Relaxed structures: In2Si2O7

Biaxial strain was applied to In2Si2O7 in the (100) plane. Positive strain is tensile. The atoms and the rest of the lattice relaxed, so that the only stress is the imposed one.

In2Si2O7 (C2/m), -3% biaxial strain in the (100) plane, relaxed in LDA (GPAW):
{"group": "C2/m", "cell": {"a": 6.713, "b": 8.303, "c": 4.563, "beta": 101.11}, "sites": [["In", "4g", 0, 0.3009, 0], ["O", "2c", 0, 0, 0.5], ["O", "4i", 0.1085, 0.5, 0.2741], ["O", "8j", 0.2403, 0.1622, 0.2241], ["Si", "4i", 0.2243, 0, 0.4191]]}

In2Si2O7 (C2/m), -1.5% biaxial strain in the (100) plane, relaxed in LDA (GPAW):
{"group": "C2/m", "cell": {"a": 6.641, "b": 8.431, "c": 4.634, "beta": 101.86}, "sites": [["In", "4g", 0, 0.304, 0], ["O", "2c", 0, 0, 0.5], ["O", "4i", 0.1068, 0.5, 0.2774], ["O", "8j", 0.2388, 0.1603, 0.2212], ["Si", "4i", 0.2242, 0, 0.4146]]}

In2Si2O7 (C2/m), +1.5% biaxial strain in the (100) plane, relaxed in LDA (GPAW):
{"group": "C2/m", "cell": {"a": 6.489, "b": 8.688, "c": 4.775, "beta": 103.15}, "sites": [["In", "4g", 0, 0.3096, 0], ["O", "2c", 0, 0, 0.5], ["O", "4i", 0.1026, 0.5, 0.2835], ["O", "8j", 0.2353, 0.1568, 0.2156], ["Si", "4i", 0.2245, 0, 0.4064]]}

In2Si2O7 (C2/m), +3% biaxial strain in the (100) plane, relaxed in LDA (GPAW):
{"group": "C2/m", "cell": {"a": 6.406, "b": 8.817, "c": 4.845, "beta": 103.61}, "sites": [["In", "4g", 0, 0.3119, 0], ["O", "2c", 0, 0, 0.5], ["O", "4i", 0.1, 0.5, 0.2863], ["O", "8j", 0.2335, 0.1553, 0.2131], ["Si", "4i", 0.2253, 0, 0.4028]]}

In2Si2O7 (C2/m), +3% biaxial strain in the (100) plane, other dimensions held, relaxed in LDA (GPAW):
{"group": "C2/m", "cell": {"a": 6.576, "b": 8.817, "c": 4.845, "beta": 102.92}, "sites": [["In", "4g", 0, 0.3111, 0], ["O", "2c", 0, 0, 0.5], ["O", "4i", 0.1055, 0.5, 0.2864], ["O", "8j", 0.2333, 0.1548, 0.2131], ["Si", "4i", 0.2225, 0, 0.4055]]}
